Cu6MgGe (Amm2)

This crystal was built from Ni6InGe (P4/mmm) by replacing Ni by Cu, then replacing In by Mg, then rearranging the Ge and Mg atoms into a pattern of space group Amm2.

We optimised the atoms and lattice with plane-wave r2SCAN in our DFT code, keeping the symmetry. We then ran the hybrid HSE06 (our DFT code) on the result. For comparison we relaxed it with the machine-learned potential PET-OMat-S.

Computing times, on virtual CPUs of a shared AMD EPYC server
Method | k-points | One run
r2SCAN (our DFT code) | 6×5×6 | 4.4 min on 2 CPUs
r2SCAN (VASP) | 6×5×6 | not given
MS-B86bl (VASP) | 6×5×6 | not given
r2SCAN (our DFT code, second run) | 6×5×6 | 3.1 min on 8 CPUs
HSE06 (our DFT code) | 6×5×6 | 2.6 min on 16 CPUs
PET-OMat-S | n/a | under 1 s on 1 CPU
One run is the wall time to compute the 24-atom cell from scratch, at fixed geometry with those k-points, plus any analysis of its bands, orbitals and charges, which differs between methods.

HSE06 tends to make a metal's bands too wide and its moments too large, so a GGA is often nearer to measurement. The density of states is a broadened average over interpolated bands, and can be 20% or more from the value at the Fermi level itself.

Property | Method and value
Formation energy (eV/atom) | r2SCAN gives −0.003, PET-OMat-S gives −0.028
Volume per atom (Å³) | r2SCAN gives 12.59, PET-OMat-S gives 12.98
Bulk modulus (GPa) | PET-OMat-S gives 113
Density of states within 0.4 eV of E_F (states/eV per atom) | r2SCAN gives 0.27, HSE06 gives 0.22

It has no band gap in r2SCAN. It has none in HSE06 either.

At 0 K, PET-OMat-S finds no imaginary vibration in a supercell of 48 atoms. In r2SCAN another ordering, of space group Cmmm, lies 5 meV/atom lower.

The crystal is orthorhombic, Amm2 (No. 38), with a = 7.475 Å, b = 5.192 Å, c = 15.569 Å. Its sites are Cu 2a (0, 0, 0.0008), 2a (0, 0, 0.6610), 2a (0, 0, 0.3366), 2b (1/2, 0, 0.0035), 2b (1/2, 0, 0.6634), 2b (1/2, 0, 0.3343), 8f (0.248, 0.249, 0.4184), 8f (0.255, 0.251, 0.0826), 8f (0.254, 0.250, 0.2491); Ge 2b (1/2, 0, 0.4945), 2b (1/2, 0, 0.1709), 2a (0, 0, 0.5009); Mg 2b (1/2, 0, 0.8355), 2a (0, 0, 0.1692), 2a (0, 0, 0.8289).